Hexagonal Ti4RuAlN2 from first principles

The starting structure is that of Ti2AlN (P6_3/mmc), with half of the Al replaced by Ru in one ordered arrangement.

We optimised the atoms and lattice with plane-wave r2SCAN in our DFT code, keeping the symmetry. For comparison we relaxed it with PBEsol (our DFT code).

Computing times, on virtual CPUs of a shared Intel Xeon server
Method | k-points | One run
r2SCAN (our DFT code) | 14×14×3 | 80 s on 1 CPU
PBEsol (our DFT code) | 14×14×3 | 50 s on 1 CPU
TM (VASP) | 14×14×3 | not given
r2SCAN+D3(BJ)-ATM (our DFT code) | 14×14×3 | 56 s on 1 CPU
HSE06 (our DFT code) | 11×11×3 | 70 s on 4 CPUs
HISS (our DFT code) | 11×11×3 | 78 s on 4 CPUs
PBEsol+DMFT (w2dynamics) | 18×18×4 | not given
One run is the wall time to compute the 8-atom cell from scratch, at fixed geometry with those k-points, plus any analysis of its bands, orbitals and charges, which differs between methods. DMFT's k-points and times are for primitive cells, which can have fewer atoms, and one run covers its bands and all the iterations of its loop.

The resistivity is only the part that phonons cause in a perfect, ordered crystal, by the Boltzmann equation with harmonic phonons and no thermal expansion. In tests, half of 74 compounds measured 1.1 to 2 times r2SCAN's value, or 1.2 to 2.1 times PBEsol's, in part from their defects. A quarter measured more, carbides often several times as much, and a few about a third less than was computed. With a mean free path under about 3 nm a real metal's resistivity begins to saturate. That is left out, and may be why PBEsol puts titanium's and vanadium's about 25% high. Vanadium's is 60% high in r2SCAN, which makes its coupling too strong. The mean over directions is the inverse of the mean conductivity, and is near a polycrystal's value.

The crystal is hexagonal (P-6m2). Its primitive cell in POSCAR format:
Ti4RuAlN2
1.0
2.9539 0 0
-1.4769 2.5581 0
0 0 13.3417
N Al Ti Ru
2 1 4 1
Direct
0.6667 0.3333 0.756
0.6667 0.3333 0.244
0 0 0.5
0 0 0.8467
0.3333 0.6667 0.3321
0.3333 0.6667 0.6679
0 0 0.1533
0.3333 0.6667 0

At 0 K, PBEsol finds no imaginary vibration in a supercell of 400 atoms.

Formation energy (eV/atom): r2SCAN gives −1.243, PBEsol gives −1.227
Volume per atom (Å³): r2SCAN gives 12.60, PBEsol gives 12.38
Resistivity from phonons at 300 K (mean over directions), in μΩ cm: PBEsol gives 54.8
Bulk modulus (GPa): PBEsol gives 199

It has no band gap in r2SCAN, and the states at the Fermi level are mainly Ti d. It has none in HSE06 or HISS either. Dynamical mean-field theory (PBEsol+DMFT in w2dynamics; U = 4.8 eV and J = 0.62 eV on Ru d; U = 4.6 eV and J = 0.57 eV on Ti d; a static U of 6 eV on N p) describes the paramagnet at 600 K. Such results depend on U and J, and some true Mott insulators stay metals. The paramagnet is a Fermi liquid. It has a mass enhancement of 1.2 and no large unscreened d moment.